CoNi3Pt4 (I4/mmm)

This crystal was built from CoPt (P4/mmm) by replacing 75% of the Co by Ni in an ordered pattern.

Structure relaxed by PBEsol in the program VASP.

Computing times, on virtual CPUs of a shared AMD EPYC server
Method | k-points | One run
PBEsol (VASP) | 10×10×10 | not given
PBEsol+DMFT (w2dynamics) | 10×10×10 | 23 min on 8 CPUs
One run is the wall time to compute the 8-atom cell from scratch, at fixed geometry with those k-points, plus any analysis of its bands, orbitals and charges, which differs between methods. DMFT's k-points and times are for primitive cells, which can have fewer atoms, and one run covers its bands and all the iterations of its loop.

The anisotropy is the energy with the spins across an axis, as a mean over such directions, less that with them along it. Here that axis is the crystal's main axis of symmetry. It is the spin-orbit part alone, with no dipolar or shape energy, for a perfectly ordered crystal at 0 K, from the magnetic force theorem on a finer k-mesh than the one listed (in the first method, 16×16×16). In tests on 17 metals, PBEsol gave the measured sign for 16, but came within a factor of two for only 10. Bulk CoNi3Pt4 was computed with parallel spins. At its relaxed geometry under PBEsol, the lower of two antiparallel starts ends about 30 meV per magnetic atom higher, and no other order was tried.

Property | PBEsol
Formation energy (eV/atom) | −0.082
Spin moment per atom (μB) | 0.69
Volume per atom (Å³) | 12.87
Magnetocrystalline anisotropy (positive for an easy axis), in meV/atom | 0.618
Magnetocrystalline anisotropy per volume (positive for an easy axis), in MJ/m³ | 7.69

It has no band gap in PBEsol, and the states at the Fermi level are mainly Ni d, Pt d and Co d. Dynamical mean-field theory (PBEsol+DMFT in w2dynamics; U = 7.3 eV and J = 0.88 eV on Co d; U = 8.5 eV and J = 0.93 eV on Ni d) describes the paramagnet at 600 K. Such results depend on U and J. The paramagnet is a metal whose quasiparticles are damped, so its mass enhancement is rough. It has a mass enhancement of 2.0 and unscreened d moments of up to 1.3 μB.

Its PBEsol energy of mixing from CoPt and NiPt in the P4/mmm structure is +4 meV/atom.

data_CoNi3Pt4
_symmetry_space_group_name_H-M 'I4/mmm'
_symmetry_Int_Tables_number 139
_cell_length_a 5.357
_cell_length_b 5.357
_cell_length_c 7.176
_cell_angle_alpha 90
_cell_angle_beta 90
_cell_angle_gamma 90
loop_
_atom_site_label
_atom_site_fract_x
_atom_site_fract_y
_atom_site_fract_z
Ni1 0 0.5 0
Ni2 0 0 0
Co1 0 0 0.5
Pt1 0.25 0.25 0.25